Relaxed structures: Mg2BeCd3Te6

Biaxial strain was applied to Mg2BeCd3Te6 in the (0001) plane. Positive strain is tensile. Indices refer to the conventional cell of the ordered crystal (P3m1). The atoms and the rest of the lattice relaxed, so that the only stress is the imposed one.

Mg2BeCd3Te6 (P3m1), relaxed in HSE06 (VASP):
{"group": "P3m1", "cell": {"a": 4.504, "c": 22.286}, "sites": [["Be", "1b", "1/3", "2/3", 0.6686], ["Cd", "1a", 0, 0, 0.9938], ["Cd", "1b", "1/3", "2/3", 0.1678], ["Cd", "1c", "2/3", "1/3", 0.3419], ["Mg", "1a", 0, 0, 0.5122], ["Mg", "1c", "2/3", "1/3", 0.821], ["Te", "1a", 0, 0, 0.1203], ["Te", "1a", 0, 0, 0.6378], ["Te", "1b", "1/3", "2/3", 0.2944], ["Te", "1b", "1/3", "2/3", 0.7776], ["Te", "1c", "2/3", "1/3", 0.4687], ["Te", "1c", "2/3", "1/3", 0.9459]]}

Mg2BeCd3Te6 (P3m1), relaxed in PBEsol (VASP):
{"group": "P3m1", "cell": {"a": 4.471, "c": 22.144}, "sites": [["Be", "1b", "1/3", "2/3", 0.6679], ["Cd", "1a", 0, 0, 0.9948], ["Cd", "1b", "1/3", "2/3", 0.1678], ["Cd", "1c", "2/3", "1/3", 0.341], ["Mg", "1a", 0, 0, 0.5117], ["Mg", "1c", "2/3", "1/3", 0.822], ["Te", "1a", 0, 0, 0.1209], ["Te", "1a", 0, 0, 0.6379], ["Te", "1b", "1/3", "2/3", 0.2939], ["Te", "1b", "1/3", "2/3", 0.7774], ["Te", "1c", "2/3", "1/3", 0.4672], ["Te", "1c", "2/3", "1/3", 0.9474]]}

Mg2BeCd3Te6 (P3m1), -0.5% biaxial strain in the (0001) plane, relaxed in HSE06 (VASP):
{"group": "P3m1", "cell": {"a": 4.481, "c": 22.368}, "sites": [["Be", "1b", "1/3", "2/3", 0.6686], ["Cd", "1a", 0, 0, 0.9941], ["Cd", "1b", "1/3", "2/3", 0.1681], ["Cd", "1c", "2/3", "1/3", 0.3423], ["Mg", "1a", 0, 0, 0.5126], ["Mg", "1c", "2/3", "1/3", 0.8212], ["Te", "1a", 0, 0, 0.1201], ["Te", "1a", 0, 0, 0.6377], ["Te", "1b", "1/3", "2/3", 0.2942], ["Te", "1b", "1/3", "2/3", 0.7772], ["Te", "1c", "2/3", "1/3", 0.4685], ["Te", "1c", "2/3", "1/3", 0.9456]]}

Mg2BeCd3Te6 (P3m1), -0.5% biaxial strain in the (0001) plane, relaxed in PBEsol (VASP):
{"group": "P3m1", "cell": {"a": 4.448, "c": 22.231}, "sites": [["Be", "1b", "1/3", "2/3", 0.6679], ["Cd", "1a", 0, 0, 0.9952], ["Cd", "1b", "1/3", "2/3", 0.1682], ["Cd", "1c", "2/3", "1/3", 0.3414], ["Mg", "1a", 0, 0, 0.5121], ["Mg", "1c", "2/3", "1/3", 0.8222], ["Te", "1a", 0, 0, 0.1206], ["Te", "1a", 0, 0, 0.6378], ["Te", "1b", "1/3", "2/3", 0.2937], ["Te", "1b", "1/3", "2/3", 0.777], ["Te", "1c", "2/3", "1/3", 0.467], ["Te", "1c", "2/3", "1/3", 0.9471]]}

Mg2BeCd3Te6 (P3m1), -0.5% biaxial strain in the (0001) plane, relaxed in r2SCAN (VASP):
{"group": "P3m1", "cell": {"a": 4.485, "c": 22.376}, "sites": [["Be", "1b", "1/3", "2/3", 0.6686], ["Cd", "1a", 0, 0, 0.9944], ["Cd", "1b", "1/3", "2/3", 0.1682], ["Cd", "1c", "2/3", "1/3", 0.3422], ["Mg", "1a", 0, 0, 0.512], ["Mg", "1c", "2/3", "1/3", 0.8215], ["Te", "1a", 0, 0, 0.1202], ["Te", "1a", 0, 0, 0.6371], ["Te", "1b", "1/3", "2/3", 0.2941], ["Te", "1b", "1/3", "2/3", 0.7776], ["Te", "1c", "2/3", "1/3", 0.4682], ["Te", "1c", "2/3", "1/3", 0.9459]]}

Mg2BeCd3Te6 (P3m1), -1% biaxial strain in the (0001) plane, relaxed in HSE06 (VASP):
{"group": "P3m1", "cell": {"a": 4.459, "c": 22.448}, "sites": [["Be", "1b", "1/3", "2/3", 0.6685], ["Cd", "1a", 0, 0, 0.9944], ["Cd", "1b", "1/3", "2/3", 0.1684], ["Cd", "1c", "2/3", "1/3", 0.3427], ["Mg", "1a", 0, 0, 0.5129], ["Mg", "1c", "2/3", "1/3", 0.8214], ["Te", "1a", 0, 0, 0.1198], ["Te", "1a", 0, 0, 0.6376], ["Te", "1b", "1/3", "2/3", 0.2939], ["Te", "1b", "1/3", "2/3", 0.7768], ["Te", "1c", "2/3", "1/3", 0.4683], ["Te", "1c", "2/3", "1/3", 0.9453]]}

Mg2BeCd3Te6 (P3m1), -1% biaxial strain in the (0001) plane, relaxed in PBEsol (VASP):
{"group": "P3m1", "cell": {"a": 4.426, "c": 22.318}, "sites": [["Be", "1b", "1/3", "2/3", 0.6678], ["Cd", "1a", 0, 0, 0.9955], ["Cd", "1b", "1/3", "2/3", 0.1686], ["Cd", "1c", "2/3", "1/3", 0.3418], ["Mg", "1a", 0, 0, 0.5124], ["Mg", "1c", "2/3", "1/3", 0.8224], ["Te", "1a", 0, 0, 0.1203], ["Te", "1a", 0, 0, 0.6377], ["Te", "1b", "1/3", "2/3", 0.2935], ["Te", "1b", "1/3", "2/3", 0.7765], ["Te", "1c", "2/3", "1/3", 0.4668], ["Te", "1c", "2/3", "1/3", 0.9467]]}

Mg2BeCd3Te6 (P3m1), -1% biaxial strain in the (0001) plane, relaxed in r2SCAN (VASP):
{"group": "P3m1", "cell": {"a": 4.462, "c": 22.459}, "sites": [["Be", "1b", "1/3", "2/3", 0.6686], ["Cd", "1a", 0, 0, 0.9947], ["Cd", "1b", "1/3", "2/3", 0.1685], ["Cd", "1c", "2/3", "1/3", 0.3425], ["Mg", "1a", 0, 0, 0.5124], ["Mg", "1c", "2/3", "1/3", 0.8217], ["Te", "1a", 0, 0, 0.1199], ["Te", "1a", 0, 0, 0.637], ["Te", "1b", "1/3", "2/3", 0.2938], ["Te", "1b", "1/3", "2/3", 0.7772], ["Te", "1c", "2/3", "1/3", 0.468], ["Te", "1c", "2/3", "1/3", 0.9456]]}

Mg2BeCd3Te6 (P3m1), -1.5% biaxial strain in the (0001) plane, relaxed in HSE06 (VASP):
{"group": "P3m1", "cell": {"a": 4.436, "c": 22.529}, "sites": [["Be", "1b", "1/3", "2/3", 0.6685], ["Cd", "1a", 0, 0, 0.9947], ["Cd", "1b", "1/3", "2/3", 0.1688], ["Cd", "1c", "2/3", "1/3", 0.3431], ["Mg", "1a", 0, 0, 0.5133], ["Mg", "1c", "2/3", "1/3", 0.8215], ["Te", "1a", 0, 0, 0.1195], ["Te", "1a", 0, 0, 0.6375], ["Te", "1b", "1/3", "2/3", 0.2937], ["Te", "1b", "1/3", "2/3", 0.7764], ["Te", "1c", "2/3", "1/3", 0.4681], ["Te", "1c", "2/3", "1/3", 0.945]]}

Mg2BeCd3Te6 (P3m1), -1.5% biaxial strain in the (0001) plane, relaxed in PBEsol (VASP):
{"group": "P3m1", "cell": {"a": 4.404, "c": 22.407}, "sites": [["Be", "1b", "1/3", "2/3", 0.6678], ["Cd", "1a", 0, 0, 0.9958], ["Cd", "1b", "1/3", "2/3", 0.1689], ["Cd", "1c", "2/3", "1/3", 0.3422], ["Mg", "1a", 0, 0, 0.5128], ["Mg", "1c", "2/3", "1/3", 0.8226], ["Te", "1a", 0, 0, 0.12], ["Te", "1a", 0, 0, 0.6375], ["Te", "1b", "1/3", "2/3", 0.2932], ["Te", "1b", "1/3", "2/3", 0.7761], ["Te", "1c", "2/3", "1/3", 0.4666], ["Te", "1c", "2/3", "1/3", 0.9464]]}

Mg2BeCd3Te6 (P3m1), -1.5% biaxial strain in the (0001) plane, relaxed in r2SCAN (VASP):
{"group": "P3m1", "cell": {"a": 4.44, "c": 22.542}, "sites": [["Be", "1b", "1/3", "2/3", 0.6685], ["Cd", "1a", 0, 0, 0.995], ["Cd", "1b", "1/3", "2/3", 0.1689], ["Cd", "1c", "2/3", "1/3", 0.3429], ["Mg", "1a", 0, 0, 0.5128], ["Mg", "1c", "2/3", "1/3", 0.8219], ["Te", "1a", 0, 0, 0.1196], ["Te", "1a", 0, 0, 0.6369], ["Te", "1b", "1/3", "2/3", 0.2936], ["Te", "1b", "1/3", "2/3", 0.7768], ["Te", "1c", "2/3", "1/3", 0.4678], ["Te", "1c", "2/3", "1/3", 0.9452]]}

Mg2BeCd3Te6 (P3m1), -1.5% biaxial strain in the (0001) plane, other dimensions held, relaxed in HSE06 (VASP):
{"group": "P3m1", "cell": {"a": 4.436, "c": 22.286}, "sites": [["Be", "1b", "1/3", "2/3", 0.6682], ["Cd", "1a", 0, 0, 0.9943], ["Cd", "1b", "1/3", "2/3", 0.1685], ["Cd", "1c", "2/3", "1/3", 0.3429], ["Mg", "1a", 0, 0, 0.5131], ["Mg", "1c", "2/3", "1/3", 0.8212], ["Te", "1a", 0, 0, 0.1198], ["Te", "1a", 0, 0, 0.6377], ["Te", "1b", "1/3", "2/3", 0.294], ["Te", "1b", "1/3", "2/3", 0.7767], ["Te", "1c", "2/3", "1/3", 0.4686], ["Te", "1c", "2/3", "1/3", 0.9451]]}

Mg2BeCd3Te6 (P3m1), -1.5% biaxial strain in the (0001) plane, other dimensions held, relaxed in PBEsol (VASP):
{"group": "P3m1", "cell": {"a": 4.404, "c": 22.144}, "sites": [["Be", "1b", "1/3", "2/3", 0.6674], ["Cd", "1a", 0, 0, 0.9953], ["Cd", "1b", "1/3", "2/3", 0.1686], ["Cd", "1c", "2/3", "1/3", 0.342], ["Mg", "1a", 0, 0, 0.5126], ["Mg", "1c", "2/3", "1/3", 0.8222], ["Te", "1a", 0, 0, 0.1203], ["Te", "1a", 0, 0, 0.6378], ["Te", "1b", "1/3", "2/3", 0.2936], ["Te", "1b", "1/3", "2/3", 0.7765], ["Te", "1c", "2/3", "1/3", 0.4672], ["Te", "1c", "2/3", "1/3", 0.9465]]}

Mg2BeCd3Te6 (P3m1), -1.5% biaxial strain in the (0001) plane, other dimensions held, relaxed in r2SCAN (VASP):
{"group": "P3m1", "cell": {"a": 4.44, "c": 22.295}, "sites": [["Be", "1b", "1/3", "2/3", 0.6682], ["Cd", "1a", 0, 0, 0.9946], ["Cd", "1b", "1/3", "2/3", 0.1686], ["Cd", "1c", "2/3", "1/3", 0.3427], ["Mg", "1a", 0, 0, 0.5125], ["Mg", "1c", "2/3", "1/3", 0.8216], ["Te", "1a", 0, 0, 0.1199], ["Te", "1a", 0, 0, 0.6371], ["Te", "1b", "1/3", "2/3", 0.2939], ["Te", "1b", "1/3", "2/3", 0.7772], ["Te", "1c", "2/3", "1/3", 0.4683], ["Te", "1c", "2/3", "1/3", 0.9454]]}
